Computed properties of Zr2RuNiSi2 (R-3m)

This crystal was derived from Hf2RuNiSi2 (R-3m; itself made from CoSi2 by substitution) by replacing Hf by Zr.

VASP relaxed the cell in LDA, with PBE PAW potentials (Si, Ni, Zr_sv, Ru_pv), a 450 eV cutoff, Gaussian smearing of 0.1 eV. A copy was also relaxed with the machine-learned potential PET-OMat-S.

Computing times, on virtual CPUs of a shared server
Method | k-points | One run
LDA (VASP) | 11×11×11 | 2.9 min on 1 CPU
PET-OMat-S | n/a | under 1 s on 1 CPU
One run is the wall time to compute the 6-atom cell from scratch, at fixed geometry with those k-points, plus any analysis of its bands, orbitals and charges, which differs between methods.

A machine-learned potential finds that this structure, once disturbed, distorts and gains at least 141 meV per atom. The density of states is a broadened average over interpolated bands, and can be 20% or more from the value at the Fermi level itself. The properties listed below are for a state with no moment on Ni.

The crystal is trigonal (R-3m). Its primitive cell in POSCAR format:
Zr2RuNiSi2
1.0
-1.957 3.3896 0
1.957 3.3896 0
-1.957 -1.1299 -7.63
Si Ni Ru Zr
2 1 1 2
Direct
0.1312 0.7376 0.6063
0.8688 0.2624 0.3937
0.5 0 0.5
0 0 0
0.3869 0.2262 0.8393
0.6131 0.7738 0.1607

Method | Formation energy (eV/atom) | Volume per atom (Å³) | Bulk modulus (GPa) | Density of states at E_F (states/eV per atom)
LDA | −0.391 | 16.87 | n/a | 0.39
PET-OMat-S | −0.349 | 17.64 | 132 | n/a

It has no band gap in LDA.

At 0 K, PET-OMat-S finds it unstable, with imaginary vibration in a supercell of 24 atoms (down to 61i cm⁻¹).